ScBN2 (Pmn21)

This crystal was modelled from InBN2 (Pmn21; itself made from InN by substitution) by replacing In by Sc.

We optimised the atoms and lattice with plane-wave PBEsol in ABINIT, keeping the symmetry. We then ran G0W0@PBE (VASP) and r2SCAN+rVV10 (VASP) on the result. For comparison we relaxed it with the machine-learned potential MACE-MPA-0+D3(BJ).

Computing times, on virtual CPUs of a shared server
Method | k-points | One run
PBEsol (ABINIT) | 8×5×5 | 3.8 min on 4 CPUs
r2SCAN+rVV10 (VASP) | 8×5×5 | not given
G0W0@PBE (VASP) | 4×2×3 | not given
MACE-MPA-0+D3(BJ) | n/a | under 1 s on 1 CPU
One run is the wall time to compute the 8-atom cell from scratch, at fixed geometry with those k-points, plus any analysis of its bands, orbitals and charges, which differs between methods.

A machine-learned potential finds that this structure, once disturbed, distorts and gains at least 207 meV per atom. The G0W0@PBE gap is rough, as its k-mesh is coarse.

The crystal is orthorhombic (Pmn21). Its primitive cell in fractional coordinates:
a, b, c = 2.906, 5.418, 4.379 Å; α, β, γ = 90°, 90°, 90°
B 0.5 0.6129 0.9737
B 0 0.3871 0.4737
N 0.5 0.4464 0.2586
N 0 0.5536 0.7586
N 0 0.1137 0.5227
N 0.5 0.8863 0.0227
Sc 0 0.1578 0.0051
Sc 0.5 0.8422 0.5051

Sc has 1 B at 2.40 and 7 N at 2.07 to 2.41 Å.

Property | Method and value
Band gap (eV) | PBEsol gives 0.76, G0W0@PBE gives 1.82, r2SCAN+rVV10 gives 1.12
Formation energy (eV/atom) | PBEsol gives −1.353, MACE-MPA-0+D3(BJ) gives −1.287
Volume per atom (Å³) | PBEsol gives 8.62, MACE-MPA-0+D3(BJ) gives 8.77
Harmonic-mean electron mass (m_e) | r2SCAN+rVV10 gives 0.705
Harmonic-mean hole mass (m_e) | r2SCAN+rVV10 gives 0.46

In PBEsol the valence edge is mainly N p; the conduction edge is mainly Sc d.

At 0 K, MACE-MPA-0+D3(BJ) finds it unstable, with imaginary vibration at the zone centre (down to 247i cm⁻¹).